Relaxed structures: SrF2

In strained SrF2, one Sr atom in 8 was replaced by Y, La or Pb. All runs used one cell of 24 atoms, in which the atoms and the lattice normal to the strained plane relaxed.

La substituting for Sr in SrF2 (I4/mmm), under -2.25% of biaxial strain in the (001) plane, 1 in 8, spin-polarized, relaxed in PBEsol (Quantum ESPRESSO):
{"group": "I4/mmm", "cell": {"a": 7.973, "c": 11.867}, "sites": [["F", "16n", 0, 0.245, 0.1257], ["F", "16n", 0, 0.2523, 0.373], ["La", "2a", 0, 0, 0], ["Sr", "2b", 0, 0, 0.5], ["Sr", "4c", 0, 0.5, 0], ["Sr", "8f", 0.25, 0.25, 0.25]]}

Pb substituting for Sr in SrF2 (I4/mmm), under -2.25% of biaxial strain in the (001) plane, 1 in 8, relaxed in PBEsol (Quantum ESPRESSO):
{"group": "I4/mmm", "cell": {"a": 7.973, "c": 11.771}, "sites": [["F", "16n", 0, 0.2497, 0.3752], ["F", "16n", 0, 0.2532, 0.1269], ["Pb", "2a", 0, 0, 0], ["Sr", "2b", 0, 0, 0.5], ["Sr", "4c", 0, 0.5, 0], ["Sr", "8f", 0.25, 0.25, 0.25]]}
